Trigonal Sn2Cd3Se3Te2 from first principles

This crystal was built from Sn2Ge3Se3Te2 (R-3m; itself made from GeSe by substitution) by replacing Ge by Cd.

We optimised the atoms and lattice with plane-wave r2SCAN in VASP, keeping the symmetry. We then ran the hybrid HSE06 (VASP) on the result. For comparison we relaxed it with PBEsol (VASP) and the machine-learned potential PET-MAD-S 1.6.

Computing times, on virtual CPUs of a shared AMD EPYC server
Method | k-points | One run
r2SCAN (VASP) | 8×8×8 | 7.5 min on 16 CPUs
PBEsol (VASP) | 8×8×8 | 2.5 min on 8 CPUs
HSE06 (VASP) | 8×8×8 | 5.1 h on 16 CPUs
PET-MAD-S 1.6 | n/a | under 1 s on 1 CPU
One run is the wall time to compute the 10-atom cell from scratch, at fixed geometry with those k-points, plus any analysis of its bands, orbitals and charges, which differs between methods. HSE06 (VASP) takes its exact exchange from every second k-point along each axis.

A machine-learned potential finds that this structure, once disturbed, distorts and gains at least 24 meV per atom. HSE06 tends to make a metal's bands too wide and its moments too large, so a GGA is often nearer to measurement. The density of states is a broadened average over interpolated bands, and can be 20% or more from the value at the Fermi level itself.

Method | Formation energy (eV/atom) | Volume per atom (Å³) | Bulk modulus (GPa) | Density of states at E_F (states/eV per atom)
r2SCAN | −0.454 | 26.75 | n/a | 0.15
HSE06 | n/a | n/a | n/a | 0.04
PBEsol | −0.381 | 25.80 | n/a | 0.25
PET-MAD-S 1.6 | −0.459 | 26.77 | 53 | n/a

It has no band gap in r2SCAN, and the states at the Fermi level are mainly Se p and Te p. It has none in HSE06 either.

At 0 K, PET-MAD-S 1.6 finds a vibration that is very soft or unstable.

The crystal is trigonal (R-3m). Its primitive cell in POSCAR format:
Sn2Cd3Se3Te2
1.0
2.1246 3.6798 0
-2.1246 3.6798 0
0 -2.4532 17.1096
Cd Se Sn Te
3 3 2 2
Direct
0.9019 0.9019 0.7057
0.5 0.5 0.5
0.0981 0.0981 0.2943
0.4009 0.4009 0.2026
0 0 0
0.5991 0.5991 0.7974
0.7006 0.7006 0.1019
0.2994 0.2994 0.8981
0.2014 0.2014 0.6042
0.7986 0.7986 0.3958